Computed properties of Mg2CdZnS4 (C2/m)

This crystal was modelled from Mg2CdZnO4 (C2/m; itself made from ZnO by substitution) by replacing O by S.

Method
The geometry is from PBEsol (VASP, 520 eV cutoff) under symmetry constraints. Single-point runs followed with the hybrid HSE06@PBE (GPAW), r2SCAN (VASP) and all-electron PBE (FLEUR).

Computing times, on virtual CPUs of a shared server
Method | k-points | One run
PBEsol (VASP) | 7×7×4 | not given
PBE (FLEUR) | 7×7×4 | 6.5 min on 4 CPUs
r2SCAN (VASP) | 7×7×4 | not given
HSE06@PBE (GPAW) | 4×4×2 | not given
One run is the wall time to compute the 8-atom cell from scratch, at fixed geometry with those k-points, plus any analysis of its bands, orbitals and charges, which differs between methods.

The formation energy's elemental references include the S8 molecule.

Structure
Monoclinic, C2/m (No. 12), with a = 12.173 Å, b = 3.683 Å, c = 6.399 Å, β = 100.2°
S 4i (0.1223, 0, 0.386), 4i (0.3709, 0, 0.137)
Mg 4i (0.7454, 0, 0.250)
Zn 2d (0, 1/2, 1/2)
Cd 2a (0, 0, 0)

Mg has 6 S at 2.58 to 2.62 Å; Zn has 6 S at 2.55 to 2.56 Å; Cd has 6 S at 2.65 to 2.67 Å.

Stability
At 0 K, PBEsol finds no imaginary vibration at the zone centre.

Properties
Property | Method and value
Band gap (eV) | PBEsol gives 1.23, HSE06@PBE gives 2.29, r2SCAN gives 1.85, PBE gives 1.33
Formation energy (eV/atom) | PBEsol gives −0.987
Volume per atom (Å³) | PBEsol gives 17.65
Bulk modulus (GPa) | PBEsol gives 84
Shear modulus (GPa) | PBEsol gives 44
Debye temperature from elasticity (K) | PBEsol gives 415
Highest TO phonon at Γ (cm⁻¹) | PBEsol gives 306

In PBEsol the gap is direct; the valence edge is mainly S p; the conduction edge is mainly Cd s, Zn s and Mg s.